Relaxed structures: SnMoS2Se2

In SnMoS2Se2, every Mo atom was replaced by W or Re. Each began in the structure of SnMoS2Se2, and the atoms and the lattice relaxed within its symmetry.

SnMoS2Se2 (C2/m), unstable to distortion according to a learned potential, relaxed in r2SCAN+rVV10:
{"group": "C2/m", "cell": {"a": 13.2, "b": 3.504, "c": 6.598, "beta": 116.71}, "sites": [["Mo", "2a", 0, 0, 0], ["S", "4i", 0.1148, 0.5, 0.2633], ["Se", "4i", 0.1337, 0, 0.8208], ["Sn", "2d", 0, 0.5, 0.5]]}

SnMoS2Se2 (C2/m), unstable to distortion according to a learned potential, relaxed in rVV10:
{"group": "C2/m", "cell": {"a": 13.112, "b": 3.557, "c": 6.802, "beta": 117.46}, "sites": [["Mo", "2a", 0, 0, 0], ["S", "4i", 0.117, 0.5, 0.2615], ["Se", "4i", 0.1393, 0, 0.8318], ["Sn", "2d", 0, 0.5, 0.5]]}

SnWS2Se2 (C2/m), unstable to distortion according to a learned potential, relaxed in rVV10:
{"group": "C2/m", "cell": {"a": 13.203, "b": 3.559, "c": 6.845, "beta": 116.58}, "sites": [["S", "4i", 0.115, 0.5, 0.2542], ["Se", "4i", 0.1369, 0, 0.8302], ["Sn", "2d", 0, 0.5, 0.5], ["W", "2a", 0, 0, 0]]}

SnReS2Se2 (C2/m), spin-polarized, unstable to distortion according to a learned potential, relaxed in rVV10 (doubtful: it relaxed to a cell whose proportions differ from the given one's by over 8%):
{"group": "C2/m", "cell": {"a": 12.832, "b": 3.642, "c": 6.771, "beta": 117.78}, "sites": [["Re", "2a", 0, 0, 0], ["S", "4i", 0.114, 0.5, 0.2523], ["Se", "4i", 0.1397, 0, 0.8324], ["Sn", "2d", 0, 0.5, 0.5]]}
